Relaxed structures: Mo2S3Te

One point defect at a time was put into Mo2S3Te: S vacancy (site 1 of 3); S vacancy (site 2 of 3); Mo-on-Te antisite. The perfect cell has 24 atoms. Its lattice was held, and the atoms relaxed.

Mo2S3Te (P3m1), relaxed in rVV10:
{"group": "P3m1", "cell": {"a": 3.306, "c": 12.862}, "sites": [["Mo", "1a", 0, 0, 0.7422], ["Mo", "1c", "2/3", "1/3", 0.2696], ["S", "1a", 0, 0, 0.3874], ["S", "1c", "2/3", "1/3", 0.6216], ["S", "1c", "2/3", "1/3", 0.8625], ["Te", "1a", 0, 0, 0.1167]]}

A neutral S vacancy (site 1 of 3) in Mo2S3Te (P3m1), 24-atom cell, relaxed in rVV10:
{"group": "P3m1", "cell": {"a": 6.612, "c": 12.862}, "sites": [["Mo", "1a", 0, 0, 0.2587], ["Mo", "1b", "1/3", "2/3", 0.7282], ["Mo", "3d", 0.0001, 0.5, 0.2591], ["Mo", "3d", 0.3274, 0.1637, 0.7298], ["S", "1b", "1/3", "2/3", 0.1388], ["S", "1b", "1/3", "2/3", 0.3798], ["S", "3d", 0.0005, 0.5003, 0.6129], ["S", "3d", 0.3327, 0.1664, 0.3795], ["S", "3d", 0.3336, 0.1668, 0.1385], ["Te", "1a", 0, 0, 0.882], ["Te", "3d", 0.5014, 0.0028, 0.8807]]}

A neutral S vacancy (site 2 of 3) in Mo2S3Te (P3m1), 24-atom cell, spin-polarized, relaxed in rVV10:
{"group": "P3m1", "cell": {"a": 6.612, "c": 12.862}, "sites": [["Mo", "1a", 0, 0, 0.2582], ["Mo", "1b", "1/3", "2/3", 0.7288], ["Mo", "3d", 0.3335, 0.1668, 0.7289], ["Mo", "3d", 0.5003, 0.0005, 0.2592], ["S", "1a", 0, 0, 0.6115], ["S", "1b", "1/3", "2/3", 0.144], ["S", "3d", 0.3307, 0.1653, 0.3785], ["S", "3d", 0.3384, 0.1692, 0.1382], ["S", "3d", 0.5001, 0.0002, 0.6114], ["Te", "1a", 0, 0, 0.882], ["Te", "3d", 0.0002, 0.5001, 0.8822]]}

A neutral Mo-on-Te antisite in Mo2S3Te (P3m1), 24-atom cell, spin-polarized, relaxed in rVV10:
{"group": "P3m1", "cell": {"a": 6.612, "c": 12.862}, "sites": [["Mo", "1a", 0, 0, 0.2578], ["Mo", "1a", 0, 0, 0.8821], ["Mo", "1b", "1/3", "2/3", 0.7319], ["Mo", "3d", 0.0003, 0.5001, 0.2558], ["Mo", "3d", 0.3197, 0.1598, 0.7309], ["S", "1a", 0, 0, 0.6079], ["S", "1b", "1/3", "2/3", 0.1361], ["S", "1b", "1/3", "2/3", 0.3765], ["S", "3d", 0.0013, 0.5007, 0.6154], ["S", "3d", 0.3302, 0.1651, 0.1362], ["S", "3d", 0.3347, 0.1673, 0.3769], ["Te", "3d", 0.002, 0.501, 0.8874]]}
